Relaxed structures: ScAl2

Films of ScAl2 with (10-10) faces were cut to different thicknesses. Each has the bulk's composition, and bare surfaces. The in-plane lattice was held at the bulk's, and all atoms relaxed.

ScAl2 (P63/mmc), relaxed in r2SCAN:
{"group": "P6_3/mmc", "cell": {"a": 5.331, "c": 8.761}, "sites": [["Al", "2a", 0, 0, 0], ["Al", "6h", 0.1708, 0.3417, 0.75], ["Sc", "4f", "1/3", "2/3", 0.0665]]}

ScAl2 (P63/mmc), relaxed in PBEsol:
{"group": "P6_3/mmc", "cell": {"a": 5.312, "c": 8.721}, "sites": [["Al", "2a", 0, 0, 0], ["Al", "6h", 0.171, 0.3421, 0.75], ["Sc", "4f", "1/3", "2/3", 0.0669]]}

ScAl2 (P63/mmc), relaxed in r2SCAN+rVV10:
{"group": "P6_3/mmc", "cell": {"a": 5.324, "c": 8.746}, "sites": [["Al", "2a", 0, 0, 0], ["Al", "6h", 0.1709, 0.3417, 0.75], ["Sc", "4f", "1/3", "2/3", 0.0665]]}

The (10-10) surface of ScAl2 (P63/mmc), 4.6 Å film, relaxed in r2SCAN:
12
Lattice="5.3307 0 0 0 8.7611 0 0 0 16.147" pbc="T T F"
Al 2.665 2.19 6.366
Sc 0 0.569 6.634
Sc 0 3.812 6.634
Al 1.268 6.571 7.367
Al 4.063 6.571 7.367
Al 2.665 0 8.074
Al 2.665 4.381 8.074
Al 1.268 2.19 8.78
Al 4.063 2.19 8.78
Sc 0 4.95 9.513
Sc 0 8.192 9.513
Al 2.665 6.571 9.781

The (10-10) surface of ScAl2 (P63/mmc), 4.6 Å film, relaxed in PBEsol:
12
Lattice="5.3119 0 0 0 8.7211 0 0 0 16.147" pbc="T T F"
Al 2.656 2.18 6.363
Sc 0 0.574 6.652
Sc 0 3.787 6.652
Al 1.265 6.541 7.357
Al 4.047 6.541 7.357
Al 2.656 0 8.074
Al 2.656 4.361 8.074
Al 1.265 2.18 8.79
Al 4.047 2.18 8.79
Sc 0 4.934 9.495
Sc 0 8.148 9.495
Al 2.656 6.541 9.784

The (10-10) surface of ScAl2 (P63/mmc), 4.6 Å film, relaxed in r2SCAN+rVV10:
12
Lattice="5.3239 0 0 0 8.7462 0 0 0 16.147" pbc="T T F"
Al 2.662 2.187 6.366
Sc 0 0.567 6.633
Sc 0 3.807 6.633
Al 1.266 6.56 7.363
Al 4.057 6.56 7.363
Al 2.662 0 8.074
Al 2.662 4.373 8.074
Al 1.266 2.187 8.784
Al 4.057 2.187 8.784
Sc 0 4.94 9.514
Sc 0 8.18 9.514
Al 2.662 6.56 9.781

The (10-10) surface of ScAl2 (P63/mmc), 9.2 Å film, relaxed in r2SCAN:
24
Lattice="5.3307 0 0 0 8.7611 0 0 0 20.7472" pbc="T T F"
Al 2.665 2.19 6.344
Sc 0 0.592 6.63
Sc 0 3.788 6.63
Al 1.253 6.571 7.281
Al 4.077 6.571 7.281
Al 2.665 4.384 8.023
Al 2.665 8.758 8.023
Al 1.303 2.19 8.813
Al 4.028 2.19 8.813
Sc 0 4.977 9.593
Al 2.665 6.571 9.634
Sc 0 8.165 9.593
Al 0 2.19 11.113
Sc 2.665 0.597 11.155
Sc 2.665 3.784 11.155
Al 1.362 6.571 11.934
Al 3.968 6.571 11.934
Al 0 0.003 12.724
Al 0 4.377 12.724
Al 1.412 2.19 13.467
Al 3.919 2.19 13.467
Sc 2.665 4.973 14.117
Sc 2.665 8.169 14.117
Al 0 6.571 14.404

The (10-10) surface of ScAl2 (P63/mmc), 9.2 Å film, relaxed in PBEsol:
24
Lattice="5.3119 0 0 0 8.7211 0 0 0 20.7472" pbc="T T F"
Al 2.656 2.18 6.345
Sc 0 0.597 6.657
Sc 0 3.764 6.657
Al 1.248 6.541 7.278
Al 4.064 6.541 7.278
Al 2.656 4.363 8.032
Al 2.656 8.719 8.032
Al 1.298 2.18 8.825
Al 4.014 2.18 8.825
Sc 0 4.956 9.596
Al 2.656 6.541 9.635
Sc 0 8.125 9.596
Al 0 2.18 11.112
Sc 2.656 0.596 11.152
Sc 2.656 3.765 11.152
Al 1.358 6.541 11.922
Al 3.954 6.541 11.922
Al 0 0.002 12.715
Al 0 4.359 12.715
Al 1.408 2.18 13.469
Al 3.904 2.18 13.469
Sc 2.656 4.957 14.09
Sc 2.656 8.124 14.09
Al 0 6.541 14.402

The (10-10) surface of ScAl2 (P63/mmc), 9.2 Å film, relaxed in r2SCAN+rVV10:
24
Lattice="5.3239 0 0 0 8.7462 0 0 0 20.7472" pbc="T T F"
Al 2.662 2.187 6.344
Sc 0 0.59 6.632
Sc 0 3.783 6.632
Al 1.252 6.56 7.28
Al 4.072 6.56 7.28
Al 2.662 4.376 8.027
Al 2.662 8.743 8.027
Al 1.301 2.187 8.816
Al 4.023 2.187 8.816
Sc 0 4.967 9.594
Al 2.662 6.56 9.635
Sc 0 8.152 9.594
Al 0 2.187 11.112
Sc 2.662 0.594 11.153
Sc 2.662 3.779 11.153
Al 1.361 6.56 11.931
Al 3.963 6.56 11.931
Al 0 0.003 12.72
Al 0 4.37 12.72
Al 1.41 2.187 13.468
Al 3.914 2.187 13.468
Sc 2.662 4.963 14.115
Sc 2.662 8.156 14.115
Al 0 6.56 14.403

The (10-10) surface of ScAl2 (P63/mmc), 13.8 Å film, relaxed in r2SCAN:
36
Lattice="5.3307 0 0 0 8.7611 0 0 0 25.3473" pbc="T T F"
Al 2.665 2.19 6.339
Sc 0 0.582 6.626
Sc 0 3.798 6.626
Al 1.248 6.571 7.271
Al 4.082 6.571 7.271
Al 2.665 4.385 8.019
Al 2.665 8.757 8.019
Al 1.304 2.19 8.804
Al 4.027 2.19 8.804
Sc 0 4.957 9.618
Al 2.665 6.571 9.619
Sc 0 8.185 9.618
Al 0 2.19 11.085
Sc 2.665 0.604 11.158
Sc 2.665 3.776 11.158
Al 1.366 6.571 11.885
Al 3.964 6.571 11.885
Al 0 0 12.674
Al 0 4.381 12.674
Al 1.366 2.19 13.463
Al 3.964 2.19 13.463
Sc 2.665 4.985 14.189
Sc 2.665 8.157 14.189
Al 0 6.571 14.263
Sc 0 0.576 15.73
Al 2.665 2.19 15.729
Sc 0 3.805 15.73
Al 1.304 6.571 16.543
Al 4.027 6.571 16.543
Al 2.665 0.004 17.329
Al 2.665 4.376 17.329
Al 1.248 2.19 18.076
Al 4.082 2.19 18.076
Sc 0 4.963 18.721
Sc 0 8.179 18.721
Al 2.665 6.571 19.009

The (10-10) surface of ScAl2 (P63/mmc), 13.8 Å film, relaxed in PBEsol:
36
Lattice="5.3119 0 0 0 8.7211 0 0 0 25.3473" pbc="T T F"
Al 2.656 2.18 6.348
Sc 0 0.588 6.661
Sc 0 3.773 6.661
Al 1.244 6.541 7.275
Al 4.068 6.541 7.275
Al 2.656 4.364 8.038
Al 2.656 8.718 8.038
Al 1.299 2.18 8.824
Al 4.013 2.18 8.824
Sc 0 4.937 9.631
Al 2.656 6.541 9.627
Sc 0 8.145 9.631
Al 0 2.18 11.09
Sc 2.656 0.605 11.165
Sc 2.656 3.756 11.165
Al 1.363 6.541 11.884
Al 3.949 6.541 11.884
Al 0 0 12.674
Al 0 4.361 12.674
Al 1.363 2.18 13.464
Al 3.949 2.18 13.464
Sc 2.656 4.965 14.182
Sc 2.656 8.117 14.182
Al 0 6.541 14.257
Sc 0 0.576 15.717
Al 2.656 2.18 15.72
Sc 0 3.784 15.717
Al 1.299 6.541 16.524
Al 4.013 6.541 16.524
Al 2.656 0.003 17.31
Al 2.656 4.357 17.31
Al 1.244 2.18 18.072
Al 4.068 2.18 18.072
Sc 0 4.948 18.686
Sc 0 8.133 18.686
Al 2.656 6.541 18.999

The (10-10) surface of ScAl2 (P63/mmc), 13.8 Å film, relaxed in r2SCAN+rVV10:
36
Lattice="5.3239 0 0 0 8.7462 0 0 0 25.3473" pbc="T T F"
Al 2.662 2.187 6.342
Sc 0 0.58 6.63
Sc 0 3.793 6.63
Al 1.248 6.56 7.273
Al 4.076 6.56 7.273
Al 2.662 4.377 8.026
Al 2.662 8.742 8.026
Al 1.302 2.187 8.809
Al 4.022 2.187 8.809
Sc 0 4.948 9.62
Al 2.662 6.56 9.622
Sc 0 8.172 9.62
Al 0 2.187 11.086
Sc 2.662 0.602 11.159
Sc 2.662 3.771 11.159
Al 1.365 6.56 11.885
Al 3.959 6.56 11.885
Al 0 0 12.674
Al 0 4.373 12.674
Al 1.365 2.187 13.462
Al 3.959 2.187 13.462
Sc 2.662 4.975 14.188
Sc 2.662 8.144 14.188
Al 0 6.56 14.261
Sc 0 0.575 15.727
Al 2.662 2.187 15.725
Sc 0 3.798 15.727
Al 1.302 6.56 16.538
Al 4.022 6.56 16.538
Al 2.662 0.004 17.321
Al 2.662 4.369 17.321
Al 1.248 2.187 18.074
Al 4.076 2.187 18.074
Sc 0 4.953 18.717
Sc 0 8.166 18.717
Al 2.662 6.56 19.005
